Relaxed structures: CuGeSb2S5

Biaxial strain was applied to CuGeSb2S5 in the (0001) plane. Positive strain is tensile. Indices refer to the conventional cell of the ordered crystal (P3m1). The atoms and the rest of the lattice relaxed, so that the only stress is the imposed one.

CuGeSb2S5 (P3m1), unstable to distortion according to a learned potential, relaxed in LDA (CP2K):
{"group": "P3m1", "cell": {"a": 3.733, "c": 14.473}, "sites": [["Cu", "1a", 0, 0, 0.1034], ["Ge", "1c", "2/3", "1/3", 0.9146], ["S", "1a", 0, 0, 0.4099], ["S", "1a", 0, 0, 0.81], ["S", "1b", "1/3", "2/3", 0.0138], ["S", "1c", "2/3", "1/3", 0.1836], ["S", "1c", "2/3", "1/3", 0.5773], ["Sb", "1b", "1/3", "2/3", 0.306], ["Sb", "1b", "1/3", "2/3", 0.6815]]}

CuGeSb2S5 (P3m1), -0.5% biaxial strain in the (0001) plane, relaxed in rev-vdW-DF2 (VASP):
{"group": "P3m1", "cell": {"a": 3.776, "c": 15.008}, "sites": [["Cu", "1a", 0, 0, 0.1031], ["Ge", "1c", "2/3", "1/3", 0.9153], ["S", "1a", 0, 0, 0.4034], ["S", "1a", 0, 0, 0.8097], ["S", "1b", "1/3", "2/3", 0.013], ["S", "1c", "2/3", "1/3", 0.184], ["S", "1c", "2/3", "1/3", 0.5841], ["Sb", "1b", "1/3", "2/3", 0.3027], ["Sb", "1b", "1/3", "2/3", 0.6848]]}

CuGeSb2S5 (P3m1), -0.5% biaxial strain in the (0001) plane, relaxed in LDA (CP2K):
{"group": "P3m1", "cell": {"a": 3.714, "c": 14.55}, "sites": [["Cu", "1a", 0, 0, 0.1033], ["Ge", "1c", "2/3", "1/3", 0.9145], ["S", "1a", 0, 0, 0.4099], ["S", "1a", 0, 0, 0.8102], ["S", "1b", "1/3", "2/3", 0.0136], ["S", "1c", "2/3", "1/3", 0.1836], ["S", "1c", "2/3", "1/3", 0.5773], ["Sb", "1b", "1/3", "2/3", 0.306], ["Sb", "1b", "1/3", "2/3", 0.6817]]}

CuGeSb2S5 (P3m1), +0.5% biaxial strain in the (0001) plane, relaxed in rev-vdW-DF2 (VASP):
{"group": "P3m1", "cell": {"a": 3.814, "c": 14.854}, "sites": [["Cu", "1a", 0, 0, 0.1033], ["Ge", "1c", "2/3", "1/3", 0.9155], ["S", "1a", 0, 0, 0.4031], ["S", "1a", 0, 0, 0.8095], ["S", "1b", "1/3", "2/3", 0.0133], ["S", "1c", "2/3", "1/3", 0.1839], ["S", "1c", "2/3", "1/3", 0.5842], ["Sb", "1b", "1/3", "2/3", 0.3027], ["Sb", "1b", "1/3", "2/3", 0.6846]]}

CuGeSb2S5 (P3m1), +0.5% biaxial strain in the (0001) plane, relaxed in LDA (CP2K):
{"group": "P3m1", "cell": {"a": 3.752, "c": 14.396}, "sites": [["Cu", "1a", 0, 0, 0.1036], ["Ge", "1c", "2/3", "1/3", 0.9146], ["S", "1a", 0, 0, 0.4098], ["S", "1a", 0, 0, 0.8097], ["S", "1b", "1/3", "2/3", 0.0139], ["S", "1c", "2/3", "1/3", 0.1836], ["S", "1c", "2/3", "1/3", 0.5772], ["Sb", "1b", "1/3", "2/3", 0.3061], ["Sb", "1b", "1/3", "2/3", 0.6814]]}

CuGeSb2S5 (P3m1), +1% biaxial strain in the (0001) plane, relaxed in rev-vdW-DF2 (VASP):
{"group": "P3m1", "cell": {"a": 3.833, "c": 14.777}, "sites": [["Cu", "1a", 0, 0, 0.1033], ["Ge", "1c", "2/3", "1/3", 0.9156], ["S", "1a", 0, 0, 0.4029], ["S", "1a", 0, 0, 0.8094], ["S", "1b", "1/3", "2/3", 0.0134], ["S", "1c", "2/3", "1/3", 0.1838], ["S", "1c", "2/3", "1/3", 0.5842], ["Sb", "1b", "1/3", "2/3", 0.3028], ["Sb", "1b", "1/3", "2/3", 0.6845]]}

CuGeSb2S5 (P3m1), +1% biaxial strain in the (0001) plane, relaxed in LDA (CP2K):
{"group": "P3m1", "cell": {"a": 3.77, "c": 14.32}, "sites": [["Cu", "1a", 0, 0, 0.1037], ["Ge", "1c", "2/3", "1/3", 0.9147], ["S", "1a", 0, 0, 0.4098], ["S", "1a", 0, 0, 0.8096], ["S", "1b", "1/3", "2/3", 0.0141], ["S", "1c", "2/3", "1/3", 0.1835], ["S", "1c", "2/3", "1/3", 0.5772], ["Sb", "1b", "1/3", "2/3", 0.3062], ["Sb", "1b", "1/3", "2/3", 0.6813]]}

CuGeSb2S5 (P3m1), +1% biaxial strain in the (0001) plane, other dimensions held, relaxed in rev-vdW-DF2 (VASP):
{"group": "P3m1", "cell": {"a": 3.833, "c": 14.932}, "sites": [["Cu", "1a", 0, 0, 0.1028], ["Ge", "1c", "2/3", "1/3", 0.916], ["S", "1a", 0, 0, 0.4004], ["S", "1a", 0, 0, 0.8104], ["S", "1b", "1/3", "2/3", 0.0133], ["S", "1c", "2/3", "1/3", 0.1829], ["S", "1c", "2/3", "1/3", 0.5869], ["Sb", "1b", "1/3", "2/3", 0.3011], ["Sb", "1b", "1/3", "2/3", 0.6862]]}

CuGeSb2S5 (P3m1), +1% biaxial strain in the (0001) plane, other dimensions held, relaxed in LDA (CP2K):
{"group": "P3m1", "cell": {"a": 3.77, "c": 14.475}, "sites": [["Cu", "1a", 0, 0, 0.1032], ["Ge", "1c", "2/3", "1/3", 0.9152], ["S", "1a", 0, 0, 0.4071], ["S", "1a", 0, 0, 0.8106], ["S", "1b", "1/3", "2/3", 0.0139], ["S", "1c", "2/3", "1/3", 0.1826], ["S", "1c", "2/3", "1/3", 0.5799], ["Sb", "1b", "1/3", "2/3", 0.3045], ["Sb", "1b", "1/3", "2/3", 0.683]]}
